Relaxed structures: Zn5S4Te

Films of Zn5S4Te with (100) faces were cut to different thicknesses. Each has the bulk's composition, and bare surfaces. Indices refer to the conventional cell of the ordered crystal (I-4m2). On the cubic axes of the simpler crystal in which S and Te aren't told apart, (100) is of the type {110}. The in-plane lattice was held at the bulk's, and all atoms relaxed.

The (100) surface of Zn5S4Te (I-4m2), 3.9 Å film, relaxed in r2SCAN (VASP):
20
Lattice="3.9261 0 0 0 27.4857 0 0 0 14.9524" pbc="T T F"
Te 0 20.046 3.943
Zn 1.963 19.21 5.322
Zn 0 22.085 5.503
S 0 26.252 5.622
Zn 1.963 25.131 5.895
S 1.963 22.927 6.296
S 0 14.68 6.724
Zn 0 16.903 7.012
S 1.963 18.046 7.227
Zn 0 0.248 7.306
Zn 1.963 13.991 7.646
S 0 4.303 7.725
Zn 1.963 3.16 7.94
S 1.963 0.937 8.228
S 0 9.185 8.656
Zn 0 11.388 9.058
S 1.963 12.509 9.331
Zn 1.963 8.342 9.449
Zn 0 5.468 9.631
Te 1.963 6.303 11.01

The (100) surface of Zn5S4Te (I-4m2), 3.9 Å film, relaxed in PBEsol (Quantum ESPRESSO):
20
Lattice="3.9021 0 0 0 27.2861 0 0 0 14.9524" pbc="T T F"
Te 0 19.894 3.938
Zn 1.951 19.063 5.333
Zn 0 21.924 5.499
S 0 26.079 5.62
Zn 1.951 24.956 5.914
S 1.951 22.758 6.309
S 0 14.564 6.69
Zn 0 16.777 7.006
S 1.951 17.922 7.244
Zn 0 0.246 7.32
Zn 1.951 13.889 7.632
S 0 4.279 7.708
Zn 1.951 3.134 7.946
S 1.951 0.921 8.263
S 0 9.115 8.644
Zn 0 11.313 9.039
S 1.951 12.436 9.332
Zn 1.951 8.281 9.454
Zn 0 5.42 9.62
Te 1.951 6.251 11.014

The (100) surface of Zn5S4Te (I-4m2), 5.9 Å film, relaxed in r2SCAN (VASP):
30
Lattice="3.9261 0 0 0 27.4857 0 0 0 16.9048" pbc="T T F"
Te 0 20.647 6.102
S 0 3.803 6.45
S 0 9.856 6.42
S 0 15.101 6.429
S 0 26.001 6.431
Zn 1.963 8.776 6.814
Zn 1.963 2.752 6.91
Zn 1.963 14.055 6.892
Zn 1.963 19.277 6.88
Zn 1.963 24.958 6.903
S 1.963 1.042 8.452
Zn 0 5.019 8.452
Te 1.963 6.748 8.452
Zn 0 11.023 8.452
S 1.963 12.358 8.452
Zn 0 16.282 8.452
S 1.963 17.622 8.452
Zn 0 21.903 8.452
S 1.963 23.256 8.452
Zn 0 27.193 8.452
Zn 1.963 2.752 9.995
Zn 1.963 14.055 10.013
Zn 1.963 19.277 10.025
Zn 1.963 24.958 10.002
Zn 1.963 8.776 10.091
S 0 3.803 10.455
S 0 9.856 10.485
S 0 15.101 10.476
S 0 26.001 10.474
Te 0 20.647 10.802

The (100) surface of Zn5S4Te (I-4m2), 5.9 Å film, relaxed in PBEsol (Quantum ESPRESSO):
30
Lattice="3.9021 0 0 0 27.2861 0 0 0 16.9048" pbc="T T F"
Te 0 20.517 6.111
S 0 3.795 6.436
S 0 9.777 6.416
S 0 14.98 6.43
S 0 25.842 6.428
Zn 1.951 8.699 6.832
Zn 1.951 2.749 6.92
Zn 1.951 13.935 6.915
Zn 1.951 19.142 6.912
Zn 1.951 24.799 6.92
S 1.951 1.045 8.452
Zn 0 4.956 8.452
Te 1.951 6.678 8.452
Zn 0 10.908 8.452
S 1.951 12.234 8.452
Zn 0 16.138 8.452
S 1.951 17.474 8.452
Zn 0 21.751 8.452
S 1.951 23.095 8.452
Zn 0 27.005 8.452
Zn 1.951 2.749 9.985
Zn 1.951 13.935 9.989
Zn 1.951 19.142 9.993
Zn 1.951 24.799 9.985
Zn 1.951 8.699 10.073
S 0 3.795 10.469
S 0 9.777 10.489
S 0 14.98 10.475
S 0 25.842 10.477
Te 0 20.517 10.794

The (100) surface of Zn5S4Te (I-4m2), 7.8 Å film, relaxed in r2SCAN (VASP):
40
Lattice="3.9261 0 0 0 27.4857 0 0 0 18.8572" pbc="T T F"
S 0 3.717 5.976
S 0 10.128 6.219
Te 0 20.487 6.432
S 0 25.811 6.379
Zn 1.963 2.749 6.605
Zn 1.963 9.032 6.557
S 0 15.241 6.757
Zn 1.963 24.873 7.054
Zn 1.963 14.192 7.241
Zn 1.963 19.251 7.44
Zn 0 5.159 7.766
Te 1.963 6.849 7.938
S 1.963 1.117 8.201
Zn 0 27.287 8.15
Zn 0 11.085 8.326
S 1.963 12.374 8.616
Zn 0 21.959 8.596
S 1.963 23.297 8.712
Zn 0 16.346 8.781
S 1.963 17.645 9.04
S 0 3.902 9.818
Zn 1.963 2.603 10.077
S 0 9.554 10.145
S 0 26.117 10.241
Zn 1.963 8.217 10.262
Zn 1.963 24.828 10.531
Zn 1.963 13.544 10.707
S 0 14.86 10.656
Te 0 20.592 10.919
Zn 1.963 18.902 11.091
Zn 0 5.508 11.417
Zn 0 0.45 11.616
Zn 0 11.13 11.803
S 1.963 1.498 12.1
Zn 0 16.492 12.252
Zn 0 22.775 12.3
Te 1.963 6.744 12.425
S 1.963 12.069 12.478
S 1.963 23.871 12.638
S 1.963 17.46 12.881

The (100) surface of Zn5S4Te (I-4m2), 7.8 Å film, relaxed in PBEsol (Quantum ESPRESSO):
40
Lattice="3.9021 0 0 0 27.2861 0 0 0 18.8572" pbc="T T F"
S 0 3.701 5.976
S 0 10.06 6.215
Te 0 20.349 6.434
S 0 25.621 6.389
Zn 1.951 2.742 6.63
Zn 1.951 8.966 6.584
S 0 15.149 6.75
Zn 1.951 24.69 7.088
Zn 1.951 14.103 7.251
Zn 1.951 19.119 7.473
Zn 0 5.107 7.782
Te 1.951 6.794 7.966
S 1.951 1.102 8.209
Zn 0 27.074 8.166
Zn 0 11.005 8.316
S 1.951 12.284 8.611
Zn 0 21.8 8.595
S 1.951 23.122 8.735
Zn 0 16.21 8.786
S 1.951 17.504 9.047
S 0 3.861 9.81
Zn 1.951 2.567 10.071
S 0 9.479 10.122
S 0 25.927 10.246
Zn 1.951 8.157 10.262
Zn 1.951 24.648 10.541
S 0 14.745 10.649
Zn 1.951 13.431 10.692
Te 0 20.437 10.892
Zn 1.951 18.75 11.075
Zn 0 5.476 11.384
Zn 0 0.46 11.606
Zn 0 11.047 11.769
S 1.951 1.506 12.107
Zn 0 16.385 12.227
Zn 0 22.609 12.273
Te 1.951 6.706 12.423
S 1.951 11.978 12.468
S 1.951 23.703 12.642
S 1.951 17.344 12.881
